Relaxed structures: Na3Sb

A uniaxial stress strained Na3Sb along [1-100]. Positive strain is tensile. The atoms and the rest of the lattice relaxed, so that the only stress is the imposed one.

Na3Sb (P63/mmc), relaxed in vdW-DF-cx (SIESTA):
{"group": "P6_3/mmc", "cell": {"a": 5.379, "c": 9.558}, "sites": [["Na", "2b", 0, 0, 0.25], ["Na", "4f", "1/3", "2/3", 0.5823], ["Sb", "2c", "1/3", "2/3", 0.25]]}

Na3Sb (P63/mmc), +1% uniaxial strain along [1-100], relaxed in PBEsol (VASP):
{"group": "Cmcm", "cell": {"a": 5.285, "b": 9.278, "c": 9.428}, "sites": [["Na", "4c", 0, 0.001, 0.75], ["Na", "8f", 0, 0.3335, 0.5826], ["Sb", "4c", 0, 0.3313, 0.25]]}

Na3Sb (P63/mmc), +1% uniaxial strain along [1-100], relaxed in r2SCAN (VASP):
{"group": "Cmcm", "cell": {"a": 5.301, "b": 9.305, "c": 9.47}, "sites": [["Na", "4c", 0, 0.0007, 0.75], ["Na", "8f", 0, 0.3333, 0.5826], ["Sb", "4c", 0, 0.3316, 0.25]]}

Na3Sb (P63/mmc), +1% uniaxial strain along [1-100], relaxed in vdW-DF-cx (SIESTA):
{"group": "Cmcm", "cell": {"a": 5.363, "b": 9.409, "c": 9.552}, "sites": [["Na", "4c", 0, 0.0005, 0.75], ["Na", "8f", 0, 0.3334, 0.5821], ["Sb", "4c", 0, 0.3319, 0.25]]}

Na3Sb (P63/mmc), +2% uniaxial strain along [1-100], relaxed in PBEsol (VASP):
{"group": "Cmcm", "cell": {"a": 5.266, "b": 9.37, "c": 9.424}, "sites": [["Na", "4c", 0, 0.0023, 0.75], ["Na", "8f", 0, 0.3336, 0.5824], ["Sb", "4c", 0, 0.3289, 0.25]]}

Na3Sb (P63/mmc), +2% uniaxial strain along [1-100], relaxed in r2SCAN (VASP):
{"group": "Cmcm", "cell": {"a": 5.281, "b": 9.397, "c": 9.473}, "sites": [["Na", "4c", 0, 0.0019, 0.75], ["Na", "8f", 0, 0.3329, 0.5824], ["Sb", "4c", 0, 0.3292, 0.25]]}

Na3Sb (P63/mmc), +2% uniaxial strain along [1-100], relaxed in vdW-DF-cx (SIESTA):
{"group": "Cmcm", "cell": {"a": 5.342, "b": 9.503, "c": 9.548}, "sites": [["Na", "4c", 0, 0.0019, 0.75], ["Na", "8f", 0, 0.3334, 0.582], ["Sb", "4c", 0, 0.3294, 0.25]]}

Na3Sb (P63/mmc), +3% uniaxial strain along [1-100], relaxed in PBEsol (VASP):
{"group": "Cmcm", "cell": {"a": 5.247, "b": 9.462, "c": 9.422}, "sites": [["Na", "4c", 0, 0.004, 0.75], ["Na", "8f", 0, 0.3336, 0.5822], ["Sb", "4c", 0, 0.3262, 0.25]]}

Na3Sb (P63/mmc), +3% uniaxial strain along [1-100], relaxed in r2SCAN (VASP):
{"group": "Cmcm", "cell": {"a": 5.26, "b": 9.489, "c": 9.461}, "sites": [["Na", "4c", 0, 0.0055, 0.75], ["Na", "8f", 0, 0.3333, 0.5825], ["Sb", "4c", 0, 0.3252, 0.25]]}

Na3Sb (P63/mmc), +3% uniaxial strain along [1-100], relaxed in vdW-DF-cx (SIESTA):
{"group": "Cmcm", "cell": {"a": 5.32, "b": 9.596, "c": 9.546}, "sites": [["Na", "4c", 0, 0.0043, 0.75], ["Na", "8f", 0, 0.3334, 0.5819], ["Sb", "4c", 0, 0.326, 0.25]]}

Na3Sb (P63/mmc), +3% uniaxial strain along [1-100], other dimensions held, relaxed in PBEsol (VASP):
{"group": "Cmcm", "cell": {"a": 5.304, "b": 9.462, "c": 9.433}, "sites": [["Na", "4c", 0, 0.0029, 0.75], ["Na", "8f", 0, 0.3334, 0.5821], ["Sb", "4c", 0, 0.3281, 0.25]]}

Na3Sb (P63/mmc), +3% uniaxial strain along [1-100], other dimensions held, relaxed in r2SCAN (VASP):
{"group": "Cmcm", "cell": {"a": 5.319, "b": 9.489, "c": 9.479}, "sites": [["Na", "4c", 0, 0.0056, 0.75], ["Na", "8f", 0, 0.3338, 0.5825], ["Sb", "4c", 0, 0.3262, 0.25]]}

Na3Sb (P63/mmc), +3% uniaxial strain along [1-100], other dimensions held, relaxed in vdW-DF-cx (SIESTA):
{"group": "Cmcm", "cell": {"a": 5.379, "b": 9.596, "c": 9.557}, "sites": [["Na", "4c", 0, 0.0026, 0.75], ["Na", "8f", 0, 0.3332, 0.5817], ["Sb", "4c", 0, 0.3285, 0.25]]}
